Crystal record: LiRb2N (P-4m2)

This crystal was derived from LiH2N (P-421m) by replacing H by Rb.

The geometry is from r2SCAN+D3(BJ) (VASP, 520 eV cutoff) under symmetry constraints. Single-point runs followed with RPA@r2SCAN (VASP). Values from rev-vdW-DF2 (Quantum ESPRESSO) follow a separate relaxation.

Computing times, on virtual CPUs of a shared Intel Xeon server
Method | k-points | One run
r2SCAN+D3(BJ) (VASP) | 7×7×5 | not given
rev-vdW-DF2 (Quantum ESPRESSO) | 7×7×5 | 96 s on 6 CPUs
r2SCAN (Quantum ESPRESSO) | 7×7×5 | 7.5 min on 12 CPUs
mTASK (VASP) | 7×7×5 | not given
RPA@r2SCAN (VASP) | n/a | not given
One run is the wall time to compute the 8-atom cell from scratch, at fixed geometry with those k-points, plus any analysis of its bands, orbitals and charges, which differs between methods. The RPA's time for a cell covers about twenty starts of its program, on the primitive cell and several k-meshes, which count as one run.

An atom moved by 2.1 Å as the cell relaxed, so its bonds may not be those that it was built with. The cell's proportions changed by 47% as it relaxed. A machine-learned potential finds that this structure, once disturbed, distorts and gains at least 299 meV per atom. The RPA's numerical error is about 5 meV per atom in a crystal with a clear gap and 15 in one without, or at times three times that, so it doesn't resolve smaller differences. The density of states is a broadened average over interpolated bands, and can be 20% or more from the value at the Fermi level itself.

The crystal is tetragonal (P-4m2). Its 8-atom cell in extended XYZ format, in Å:
8
Lattice="4.8186 0 0 0 4.8186 0 0 0 9.3717" pbc="T T T"
Rb 1.205 3.614 2.337
Rb 3.614 3.614 7.035
Rb 3.614 1.205 2.337
Rb 1.205 1.205 7.035
Li 0 0 0
Li 2.409 2.409 0
N 0 2.409 0
N 2.409 0 0

At 0 K, rev-vdW-DF2 in the program VASP finds it unstable, with imaginary vibration at the zone centre (down to 157i cm⁻¹). In r2SCAN+D3(BJ) it is unstable against its elements.

Property | Method and value
Formation energy (eV/atom) | r2SCAN+D3(BJ) gives 0.494, rev-vdW-DF2 gives 0.481, RPA@r2SCAN gives 0.550
Volume per atom (Å³) | r2SCAN+D3(BJ) gives 27.20, rev-vdW-DF2 gives 27.88
Density of states within 0.4 eV of E_F (states/eV per atom) | r2SCAN+D3(BJ) gives 0.60, rev-vdW-DF2 gives 0.66

It has no band gap in r2SCAN+D3(BJ), and the states at the Fermi level are mainly N p. The hybrid HSE06+D3(BJ) in the program VASP has no result, as it failed a test of convergence.